Computed properties of Ca6Sc2O (Fm-3m)

Ca6Sc2O was modelled from Ca6In2O (Fm-3m) by replacing In by Sc.

The geometry is from r2SCAN (500 eV cutoff) under symmetry constraints. Values from the hybrid HSE06, PBEsol and the machine-learned potential SevenNet-l3i5 follow a separate relaxation.

Computing times, on virtual CPUs of a shared Intel Xeon server
Method | k-points | One run
r2SCAN | 6×6×6 | 62 s on 1 CPU
PBEsol | 6×6×6 | 37 s on 1 CPU
r2SCAN+D3(BJ)-ATM | 6×6×6 | 31 s on 1 CPU
HISS | 6×6×6 | 45 s on 8 CPUs
HSE06 | 6×6×6 | 44 s on 8 CPUs
SevenNet-l3i5 | n/a | under 1 s on 1 CPU
One run is the wall time to compute the 9-atom cell from scratch, at fixed geometry with those k-points, plus any analysis of its bands, orbitals and charges, which differs between methods.

HSE06 tends to make a metal's bands too wide and its moments too large, so a GGA is often nearer to measurement. The density of states is a broadened average over interpolated bands, and can be 20% or more from the value at the Fermi level itself.

The crystal is cubic (Fm-3m). Its primitive cell in fractional coordinates:
a, b, c = 7.354, 7.354, 7.354 Å; α, β, γ = 60°, 60°, 60°
O 0 0 0
Ca 0.7633 0.2367 0.2367
Ca 0.2367 0.7633 0.7633
Ca 0.2367 0.7633 0.2367
Ca 0.7633 0.2367 0.7633
Ca 0.2367 0.2367 0.7633
Ca 0.7633 0.7633 0.2367
Sc 0.25 0.25 0.25
Sc 0.75 0.75 0.75

Formation energy (eV/atom): r2SCAN gives −0.444, HSE06 gives −0.380, PBEsol gives −0.416, SevenNet-l3i5 gives −0.466
Volume per atom (Å³): r2SCAN gives 31.25, HSE06 gives 31.40, PBEsol gives 29.81, SevenNet-l3i5 gives 30.00
Bulk modulus (GPa): r2SCAN gives 30, HSE06 gives 30, PBEsol gives 29, SevenNet-l3i5 gives 26
Density of states at E_F (states/eV per atom): r2SCAN gives 1.42, HSE06 gives 0.86, PBEsol gives 1.86
Shear modulus (GPa): r2SCAN gives 10, HSE06 gives 12, PBEsol gives 9, SevenNet-l3i5 gives 11
Highest phonon at Γ (cm⁻¹): HSE06 gives 239, PBEsol gives 239, SevenNet-l3i5 gives 249

It has no band gap in r2SCAN, and the states at the Fermi level are mainly Sc d and Ca d. It has none in HISS or HSE06 either.

At 0 K, PBEsol finds no imaginary vibration at the zone centre.